Magnetic moments of Na4CrFe3O8 (P-1)

The starting structure is that of Li4CrFe3O8 (P-1), with Li replaced by Na.

VASP relaxed the atoms and the lattice in PBE+U, with PBE PAW potentials (O, Na_pv, Cr_pv, Fe_pv), a 520 eV cutoff, Gaussian smearing of 0.05 eV, U = 3.7 eV on Cr d, U = 5.3 eV on Fe d and 4×4×4 k-points along the computed cell's own vectors. r2SCAN was run once at that geometry, with no U, from the same starting spins. Its potential for Cr has the 3p shell in the core. The spins are collinear and spin–orbit coupling is left out, so no moment has an orbital part. An atom's moment is the part within a sphere round it, so the atoms' moments needn't add up to the cell's. In a test, such moments on V to Ni lay typically 0.2 to 0.4 μB from measured ordered moments. In a test, a search of spin orders like the one below ended with antiparallel spins for three in four known antiferromagnets, and with parallel ones for seven in eight ferromagnets.

Computing times, on virtual CPUs of a shared server
Method | k-points | Work | Runs | Total CPU time
PBE+U (VASP) | 4×4×4 | 1 cell of 16 atoms, relaxed | 6 | 93 min
r2SCAN (VASP) | 4×4×4 | 1 cell of 16 atoms, fixed geometry | 1 | 38 min
A total includes any relaxation, mostly from another method's geometry, and further runs for band edges, spin states, other properties or references, whose cells and meshes can differ.

The PBE+U formation energy is against the pure elements, each relaxed by the same method but with no U on Cr or Fe. It includes the fitted corrections of Wang et al. (2021) that the Materials Project uses: −0.687 eV for each O, −1.999 eV for each Cr and −2.256 eV for each Fe. In a test on known compounds, such values lay typically 0.05 eV per atom from measured enthalpies, and over 0.18 in one case of ten. It doesn't show whether the crystal is stable against other compounds.

The crystal is triclinic (P-1). Its 16-atom cell in fractional coordinates:
a, b, c = 5.285, 5.689, 6.11 Å; α, β, γ = 74.42°, 90°, 81.09°
O 0.8674 0.8002 0.7982
O 0.1327 0.1995 0.6984
O 0.3673 0.7988 0.0503
O 0.6327 0.2012 0.9497
O 0.8673 0.8005 0.3016
O 0.1326 0.1998 0.2018
O 0.3643 0.8006 0.5498
O 0.6357 0.1994 0.4502
Na 0.7498 0.5003 0.6246
Na 0.2494 0.4998 0.8747
Na 0.7506 0.5002 0.1253
Na 0.2502 0.4997 0.3754
Cr 0 0 0.5
Fe 0.5 0.9998 0.7496
Fe 0 0 0
Fe 0.5 0.0002 0.2504

Spin moments in μB, in the same order of atoms:
PBE+U: 0.02 0.02 0.09 0.09 0.18 0.18 0.02 0.02 0.00 0.00 0.00 0.00 −2.94 −4.28 4.28 4.27
r2SCAN: 0.01 0.01 0.11 0.11 0.22 0.22 0.00 0.00 0.00 0.00 0.00 0.00 −2.86 −4.11 4.10 4.10

Property | Method and value
Net spin moment of the 16-atom cell | PBE+U gives 2.00 μB, r2SCAN gives 2.00 μB
Formation energy | PBE+U gives −1.926 eV/atom
Volume | PBE+U gives 10.92 Å³ per atom

In PBE+U the state given has antiparallel spins that don't cancel, and a gap at the computed k-points. Its spins started with sizes of 4 μB on Cr and 5 μB on Fe. The crystal was first relaxed from a start with parallel spins, and two other patterns of signs were then tried at that geometry. The lower lay 16 meV per atom of Cr or Fe below the first state, so it was relaxed in its turn and is the one given. The first had parallel spins, with a net moment of 18.00 μB for this cell. An order that wasn't tried may lie lower. The relaxation kept the symmetry of the atoms and their starting spins. Any distortions of under 0.02 Å were then averaged out.